Relaxed structures: Hf2TiS2Se4

One point defect at a time was put into Hf2TiS2Se4: S vacancy; Ti vacancy; Ti-on-Hf antisite. The perfect cell has 36 atoms. Its lattice was held, and the atoms relaxed.

Hf2TiS2Se4 (P-3m1), relaxed in r2SCAN+D3(BJ):
{"group": "P-3m1", "cell": {"a": 3.647, "c": 18.045}, "sites": [["Hf", "2c", 0, 0, 0.3259], ["S", "2d", "1/3", "2/3", 0.0722], ["Se", "2d", "1/3", "2/3", 0.4147], ["Se", "2d", "1/3", "2/3", 0.7627], ["Ti", "1a", 0, 0, 0]]}

Hf2TiS2Se4 (P-3m1), relaxed in rVV10:
{"group": "P-3m1", "cell": {"a": 3.686, "c": 18.064}, "sites": [["Hf", "2c", 0, 0, 0.3257], ["S", "2d", "1/3", "2/3", 0.9269], ["Se", "2d", "1/3", "2/3", 0.2353], ["Se", "2d", "1/3", "2/3", 0.5836], ["Ti", "1a", 0, 0, 0]]}

A neutral S vacancy in Hf2TiS2Se4 (P-3m1), 36-atom cell, relaxed in r2SCAN+D3(BJ):
{"group": "P3m1", "cell": {"a": 7.295, "c": 18.045}, "sites": [["Hf", "1b", "1/3", "2/3", 0.3247], ["Hf", "1b", "1/3", "2/3", 0.6721], ["Hf", "3d", 0.3332, 0.1666, 0.6737], ["Hf", "3d", 0.3336, 0.1668, 0.326], ["S", "1c", "2/3", "1/3", 0.911], ["S", "3d", 0.1582, 0.3163, 0.9401], ["S", "3d", 0.5033, 0.0065, 0.0736], ["Se", "1a", 0, 0, 0.4146], ["Se", "1a", 0, 0, 0.7625], ["Se", "1c", "2/3", "1/3", 0.2375], ["Se", "1c", "2/3", "1/3", 0.5849], ["Se", "3d", 0.0011, 0.5006, 0.4142], ["Se", "3d", 0.0018, 0.5009, 0.7618], ["Se", "3d", 0.1661, 0.3321, 0.2367], ["Se", "3d", 0.1662, 0.3324, 0.5845], ["Ti", "1b", "1/3", "2/3", 0.0023], ["Ti", "3d", 0.3824, 0.1912, 0.9955]]}

A neutral S vacancy in Hf2TiS2Se4 (P-3m1), 36-atom cell, relaxed in rVV10:
{"group": "P3m1", "cell": {"a": 7.372, "c": 18.064}, "sites": [["Hf", "1b", "1/3", "2/3", 0.324], ["Hf", "1b", "1/3", "2/3", 0.672], ["Hf", "3d", 0.3332, 0.1666, 0.6739], ["Hf", "3d", 0.3337, 0.1668, 0.3258], ["S", "1c", "2/3", "1/3", 0.9112], ["S", "3d", 0.1582, 0.3164, 0.9393], ["S", "3d", 0.5038, 0.0076, 0.0745], ["Se", "1a", 0, 0, 0.4162], ["Se", "1a", 0, 0, 0.7645], ["Se", "1c", "2/3", "1/3", 0.2356], ["Se", "1c", "2/3", "1/3", 0.5834], ["Se", "3d", 0.0014, 0.5007, 0.4156], ["Se", "3d", 0.0022, 0.5011, 0.7637], ["Se", "3d", 0.1658, 0.3317, 0.2346], ["Se", "3d", 0.1661, 0.3322, 0.5829], ["Ti", "1b", "1/3", "2/3", 0.0035], ["Ti", "3d", 0.3802, 0.1901, 0.9951]]}

A neutral Ti vacancy in Hf2TiS2Se4 (P-3m1), 36-atom cell, relaxed in r2SCAN+D3(BJ):
{"group": "P-3m1", "cell": {"a": 7.295, "c": 18.045}, "sites": [["Hf", "2c", 0, 0, 0.3226], ["Hf", "6i", 0.0002, 0.5001, 0.6772], ["S", "2d", "1/3", "2/3", 0.9247], ["S", "6i", 0.1754, 0.3508, 0.0682], ["Se", "2d", "1/3", "2/3", 0.2338], ["Se", "2d", "1/3", "2/3", 0.5881], ["Se", "6i", 0.1667, 0.3333, 0.766], ["Se", "6i", 0.1667, 0.3334, 0.4119], ["Ti", "3e", 0, 0.5, 0]]}

A neutral Ti vacancy in Hf2TiS2Se4 (P-3m1), 36-atom cell, relaxed in rVV10:
{"group": "P-3m1", "cell": {"a": 7.372, "c": 18.064}, "sites": [["Hf", "2c", 0, 0, 0.3227], ["Hf", "6i", 0.0002, 0.5001, 0.677], ["S", "2d", "1/3", "2/3", 0.9237], ["S", "6i", 0.1757, 0.3515, 0.0694], ["Se", "2d", "1/3", "2/3", 0.2322], ["Se", "2d", "1/3", "2/3", 0.586], ["Se", "6i", 0.1667, 0.3334, 0.7676], ["Se", "6i", 0.1667, 0.3334, 0.4139], ["Ti", "3e", 0, 0.5, 0]]}

A neutral Ti-on-Hf antisite in Hf2TiS2Se4 (P-3m1), 36-atom cell, relaxed in r2SCAN+D3(BJ):
{"group": "P3m1", "cell": {"a": 7.295, "c": 18.045}, "sites": [["Hf", "1a", 0, 0, 0.6737], ["Hf", "3d", 0, 0.5, 0.6733], ["Hf", "3d", 0.0001, 0.5, 0.326], ["S", "1b", "1/3", "2/3", 0.9294], ["S", "1c", "2/3", "1/3", 0.0736], ["S", "3d", 0.1665, 0.333, 0.0727], ["S", "3d", 0.3339, 0.167, 0.9282], ["Se", "1b", "1/3", "2/3", 0.2372], ["Se", "1b", "1/3", "2/3", 0.5843], ["Se", "1c", "2/3", "1/3", 0.4147], ["Se", "1c", "2/3", "1/3", 0.7619], ["Se", "3d", 0.162, 0.324, 0.4125], ["Se", "3d", 0.1669, 0.3337, 0.7621], ["Se", "3d", 0.324, 0.162, 0.2396], ["Se", "3d", 0.3329, 0.1665, 0.5847], ["Ti", "1a", 0, 0, 0.0091], ["Ti", "1a", 0, 0, 0.3257], ["Ti", "3d", 0.5038, 0.0075, 0.9978]]}

A neutral Ti-on-Hf antisite in Hf2TiS2Se4 (P-3m1), 36-atom cell, relaxed in rVV10:
{"group": "P3m1", "cell": {"a": 7.372, "c": 18.064}, "sites": [["Hf", "1a", 0, 0, 0.674], ["Hf", "3d", 0.0001, 0.5, 0.6734], ["Hf", "3d", 0.0003, 0.5001, 0.326], ["S", "1b", "1/3", "2/3", 0.9291], ["S", "1c", "2/3", "1/3", 0.0747], ["S", "3d", 0.1663, 0.3325, 0.0736], ["S", "3d", 0.3347, 0.1674, 0.9269], ["Se", "1b", "1/3", "2/3", 0.2353], ["Se", "1b", "1/3", "2/3", 0.5825], ["Se", "1c", "2/3", "1/3", 0.4165], ["Se", "1c", "2/3", "1/3", 0.7637], ["Se", "3d", 0.1619, 0.3239, 0.4142], ["Se", "3d", 0.1669, 0.3339, 0.7641], ["Se", "3d", 0.3242, 0.1621, 0.2378], ["Se", "3d", 0.3328, 0.1664, 0.5831], ["Ti", "1a", 0, 0, 0.0118], ["Ti", "1a", 0, 0, 0.3252], ["Ti", "3d", 0.5051, 0.0103, 0.9967]]}
